Relaxed structures: GeO2

Biaxial strain was applied to GeO2 in the (110) plane. Positive strain is tensile. The atoms and the rest of the lattice relaxed, so that the only stress is the imposed one.

GeO2 (P41212), +1% biaxial strain in the (110) plane, relaxed in r2SCAN (our DFT code):
{"group": "C222_1", "cell": {"a": 7.007, "b": 7.117, "c": 7.185}, "sites": [["Ge", "4a", 0.1755, 0, 0], ["Ge", "4b", 0, 0.3223, 0.75], ["O", "8c", 0.0306, 0.1944, 0.9549], ["O", "8c", 0.196, 0.4671, 0.7054]]}

GeO2 (P41212), +1% biaxial strain in the (110) plane, relaxed in PBEsol (our DFT code):
{"group": "C222_1", "cell": {"a": 7.008, "b": 7.117, "c": 7.262}, "sites": [["Ge", "4a", 0.1771, 0, 0], ["Ge", "4b", 0, 0.3208, 0.75], ["O", "8c", 0.03, 0.1949, 0.9556], ["O", "8c", 0.1964, 0.4677, 0.706]]}

GeO2 (P41212), +1% biaxial strain in the (110) plane, relaxed in r2SCAN+D3(BJ)-ATM (our DFT code):
{"group": "C222_1", "cell": {"a": 6.935, "b": 7.049, "c": 7.119}, "sites": [["Ge", "4a", 0.1712, 0, 0], ["Ge", "4b", 0, 0.3264, 0.75], ["O", "8c", 0.0258, 0.1976, 0.9578], ["O", "8c", 0.1993, 0.4717, 0.7083]]}

GeO2 (P41212), +1% biaxial strain in the (110) plane, relaxed in LDA (CP2K):
{"group": "C222_1", "cell": {"a": 6.811, "b": 6.927, "c": 7.064}, "sites": [["Ge", "4a", 0.1705, 0, 0], ["Ge", "4b", 0, 0.327, 0.75], ["O", "8c", 0.0237, 0.1989, 0.9582], ["O", "8c", 0.2005, 0.4737, 0.7087]]}

GeO2 (P41212), +2% biaxial strain in the (110) plane, relaxed in r2SCAN (our DFT code):
{"group": "C222_1", "cell": {"a": 6.971, "b": 7.188, "c": 7.256}, "sites": [["Ge", "4a", 0.1766, 0, 0], ["Ge", "4b", 0, 0.3192, 0.75], ["O", "8c", 0.0317, 0.1925, 0.9528], ["O", "8c", 0.1955, 0.4638, 0.7036]]}

GeO2 (P41212), +2% biaxial strain in the (110) plane, relaxed in PBEsol (our DFT code):
{"group": "C222_1", "cell": {"a": 6.973, "b": 7.188, "c": 7.333}, "sites": [["Ge", "4a", 0.1783, 0, 0], ["Ge", "4b", 0, 0.3176, 0.75], ["O", "8c", 0.0312, 0.193, 0.9535], ["O", "8c", 0.196, 0.4644, 0.7043]]}

GeO2 (P41212), +2% biaxial strain in the (110) plane, relaxed in r2SCAN+D3(BJ)-ATM (our DFT code):
{"group": "C222_1", "cell": {"a": 6.891, "b": 7.119, "c": 7.189}, "sites": [["Ge", "4a", 0.1719, 0, 0], ["Ge", "4b", 0, 0.3233, 0.75], ["O", "8c", 0.0265, 0.1958, 0.9557], ["O", "8c", 0.1991, 0.4686, 0.7066]]}

GeO2 (P41212), +2% biaxial strain in the (110) plane, relaxed in LDA (CP2K):
{"group": "C222_1", "cell": {"a": 6.776, "b": 6.995, "c": 7.134}, "sites": [["Ge", "4a", 0.1716, 0, 0], ["Ge", "4b", 0, 0.3237, 0.75], ["O", "8c", 0.0248, 0.1968, 0.9561], ["O", "8c", 0.2003, 0.4701, 0.7069]]}

GeO2 (P41212), +3% biaxial strain in the (110) plane, relaxed in r2SCAN (our DFT code):
{"group": "C222_1", "cell": {"a": 6.937, "b": 7.258, "c": 7.327}, "sites": [["Ge", "4a", 0.1778, 0, 0], ["Ge", "4b", 0, 0.3162, 0.75], ["O", "8c", 0.033, 0.1905, 0.9506], ["O", "8c", 0.195, 0.4606, 0.7017]]}

GeO2 (P41212), +3% biaxial strain in the (110) plane, relaxed in PBEsol (our DFT code):
{"group": "C222_1", "cell": {"a": 6.939, "b": 7.258, "c": 7.405}, "sites": [["Ge", "4a", 0.1796, 0, 0], ["Ge", "4b", 0, 0.3146, 0.75], ["O", "8c", 0.0325, 0.191, 0.9513], ["O", "8c", 0.1955, 0.4611, 0.7024]]}

GeO2 (P41212), +3% biaxial strain in the (110) plane, relaxed in r2SCAN+D3(BJ)-ATM (our DFT code):
{"group": "C222_1", "cell": {"a": 6.851, "b": 7.189, "c": 7.26}, "sites": [["Ge", "4a", 0.1728, 0, 0], ["Ge", "4b", 0, 0.3203, 0.75], ["O", "8c", 0.0274, 0.194, 0.9536], ["O", "8c", 0.1988, 0.4655, 0.7049]]}

GeO2 (P41212), +3% biaxial strain in the (110) plane, relaxed in LDA (CP2K):
{"group": "C222_1", "cell": {"a": 6.743, "b": 7.064, "c": 7.204}, "sites": [["Ge", "4a", 0.1728, 0, 0], ["Ge", "4b", 0, 0.3206, 0.75], ["O", "8c", 0.026, 0.195, 0.954], ["O", "8c", 0.1998, 0.467, 0.7052]]}

GeO2 (P41212), +3% biaxial strain in the (110) plane, other dimensions held, relaxed in r2SCAN (our DFT code):
{"group": "C222_1", "cell": {"a": 7.047, "b": 7.258, "c": 7.327}, "sites": [["Ge", "4a", 0.1812, 0, 0], ["Ge", "4b", 0, 0.315, 0.75], ["O", "8c", 0.037, 0.1891, 0.9496], ["O", "8c", 0.192, 0.4589, 0.7004]]}

GeO2 (P41212), +3% biaxial strain in the (110) plane, other dimensions held, relaxed in PBEsol (our DFT code):
{"group": "C222_1", "cell": {"a": 7.047, "b": 7.258, "c": 7.405}, "sites": [["Ge", "4a", 0.1828, 0, 0], ["Ge", "4b", 0, 0.3134, 0.75], ["O", "8c", 0.0364, 0.1897, 0.9504], ["O", "8c", 0.1925, 0.4595, 0.7011]]}

GeO2 (P41212), +3% biaxial strain in the (110) plane, other dimensions held, relaxed in r2SCAN+D3(BJ)-ATM (our DFT code):
{"group": "C222_1", "cell": {"a": 6.98, "b": 7.189, "c": 7.26}, "sites": [["Ge", "4a", 0.1769, 0, 0], ["Ge", "4b", 0, 0.319, 0.75], ["O", "8c", 0.0321, 0.1923, 0.9526], ["O", "8c", 0.1953, 0.4636, 0.7034]]}

GeO2 (P41212), +3% biaxial strain in the (110) plane, other dimensions held, relaxed in LDA (CP2K):
{"group": "C222_1", "cell": {"a": 6.858, "b": 7.064, "c": 7.204}, "sites": [["Ge", "4a", 0.1763, 0, 0], ["Ge", "4b", 0, 0.3195, 0.75], ["O", "8c", 0.03, 0.1934, 0.9531], ["O", "8c", 0.1966, 0.4653, 0.7039]]}
